Computed properties of Mn2AuSnS4 (I-42m)

Mn2AuSnS4 was modelled from Mn2AgSnSe4 (I-42m) by replacing Se by S, then replacing Ag by Au.

How was it computed?
GPAW relaxed the cell in PBEsol, with GPAW's PBE PAW data sets, plane waves to 550 eV, Gaussian smearing of 0.1 eV. A copy was also relaxed with the machine-learned potential MACE-MPA-0.

Computing times, on virtual CPUs of a shared Intel Xeon server
Method | k-points | One run
PBEsol (GPAW) | 10×10×10 | 6 min on 8 CPUs
r2SCAN (VASP) | 10×10×10 | not given
v2-sregTM (VASP) | 10×10×10 | not given
MACE-MPA-0 | n/a | under 1 s on 1 CPU
PBEsol+DMFT (w2dynamics) | 6×6×6 | not given
One run is the wall time to compute the 8-atom cell from scratch, at fixed geometry with those k-points, plus any analysis of its bands, orbitals and charges, which differs between methods. DMFT's k-points and times are for primitive cells, which can have fewer atoms, and one run covers its bands and all the iterations of its loop.

A machine-learned potential finds that this structure, once disturbed, distorts and gains at least 28 meV per atom. The formation energy's elemental references include antiferromagnetic fcc Mn and the S8 molecule. The density of states is a broadened average over interpolated bands, and can be 20% or more from the value at the Fermi level itself. Bulk Mn2AuSnS4 was computed with one antiparallel order, which can lower its symmetry. At its relaxed geometry under PBEsol, the parallel order ends about 145 meV per magnetic atom higher, and no other order was tried.

Where are the atoms?
The crystal is tetragonal (I-42m). Its primitive cell in extended XYZ format, in Å:
8
Lattice="-2.7445 2.7445 5.7523 2.7445 -2.7445 5.7523 2.7445 2.7445 -5.7523" pbc="T T T"
Mn 2.745 0 2.876
Mn 0 2.745 2.876
S -1.42 1.421 7.381
S 1.421 1.42 4.123
S 4.165 1.324 1.629
S 1.324 1.324 -1.629
Au 0 0 0
Sn 0 0 5.752

What does the calculation predict?
Method | Formation energy (eV/atom) | Volume per atom (Å³) | Density of states at E_F (states/eV per atom)
PBEsol | −0.295 | 21.66 | 0.56
MACE-MPA-0 | −0.364 | 23.12 | n/a

It has no band gap in PBEsol, and the states at the Fermi level are mainly Mn d and S p. Dynamical mean-field theory (PBEsol+DMFT in w2dynamics; U = 6 eV and J = 0.76 eV on Mn d; a static U of 3 eV on S p) describes the paramagnet at 600 K. Such results depend on U and J, and some true Mott insulators stay metals. The paramagnet is a bad metal, in which d electrons of Mn scatter too strongly to form quasiparticles, so it has no mass enhancement. It has unscreened d moments of up to 4.2 μB.

What is known of its stability?
At 0 K, MACE-MPA-0 finds a vibration that is very soft or unstable.